Relaxed structures: HfTiSi

The crystal structure of HfTiSi was changed from P-62m to P4/nmm, Ima2 or I4/mmm. The composition was held, and the atoms and the lattice relaxed within each structure's symmetry.

HfTiSi (P-62m), relaxed in LDA (VASP):
{"group": "P-62m", "cell": {"a": 6.896, "c": 3.584}, "sites": [["Hf", "3f", 0, 0.4051, 0], ["Si", "1a", 0, 0, 0], ["Si", "2d", "1/3", "2/3", 0.5], ["Ti", "3g", 0, 0.7491, 0.5]]}

HfTiSi (P-62m), relaxed in GAM (VASP):
{"group": "P-62m", "cell": {"a": 6.922, "c": 3.536}, "sites": [["Hf", "3f", 0, 0.4055, 0], ["Si", "1a", 0, 0, 0], ["Si", "2d", "1/3", "2/3", 0.5], ["Ti", "3g", 0, 0.7483, 0.5]]}

HfTiSi (P4/nmm), relaxed in LDA (VASP):
{"group": "P4/nmm", "origin": 2, "cell": {"a": 3.688, "c": 7.207}, "sites": [["Hf", "2c", 0.25, 0.25, 0.6398], ["Si", "2c", 0.25, 0.25, 0.2606], ["Ti", "2a", 0.25, 0.75, 0]]}

HfTiSi (Ima2), relaxed in PBEsol (our DFT code):
{"group": "Ima2", "cell": {"a": 5.036, "b": 6.328, "c": 6.297}, "sites": [["Hf", "4b", 0.25, 0.6518, 0.5], ["Si", "4a", 0, 0, 0.6468], ["Ti", "4b", 0.25, 0.1599, 0.3105]]}

HfTiSi (Ima2), relaxed in LDA (VASP):
{"group": "Ima2", "cell": {"a": 5.007, "b": 6.272, "c": 6.239}, "sites": [["Hf", "4b", 0.25, 0.6508, 0.5008], ["Si", "4a", 0, 0, 0.6464], ["Ti", "4b", 0.25, 0.1599, 0.3101]]}

HfTiSi (Ima2), relaxed in r2SCAN+SOC (our DFT code):
{"group": "Ima2", "cell": {"a": 5.053, "b": 6.372, "c": 6.345}, "sites": [["Hf", "4b", 0.25, 0.6529, 0.4995], ["Si", "4a", 0, 0, 0.6475], ["Ti", "4b", 0.25, 0.159, 0.3102]]}

HfTiSi (I4/mmm), relaxed in PBEsol (our DFT code):
{"group": "I4/mmm", "cell": {"a": 3.711, "c": 14.537}, "sites": [["Hf", "4e", 0, 0, 0.1795], ["Si", "4e", 0, 0, 0.3686], ["Ti", "4c", 0, 0.5, 0]]}

HfTiSi (I4/mmm), relaxed in LDA (VASP):
{"group": "I4/mmm", "cell": {"a": 3.673, "c": 14.47}, "sites": [["Hf", "4e", 0, 0, 0.18], ["Si", "4e", 0, 0, 0.3683], ["Ti", "4c", 0, 0.5, 0]]}

HfTiSi (I4/mmm), relaxed in GAM (VASP):
{"group": "I4/mmm", "cell": {"a": 3.672, "c": 14.454}, "sites": [["Hf", "4e", 0, 0, 0.1807], ["Si", "4e", 0, 0, 0.371], ["Ti", "4c", 0, 0.5, 0]]}

HfTiSi (I4/mmm), relaxed in r2SCAN+SOC (our DFT code):
{"group": "I4/mmm", "cell": {"a": 3.745, "c": 14.585}, "sites": [["Hf", "4e", 0, 0, 0.1789], ["Si", "4e", 0, 0, 0.3686], ["Ti", "4c", 0, 0.5, 0]]}
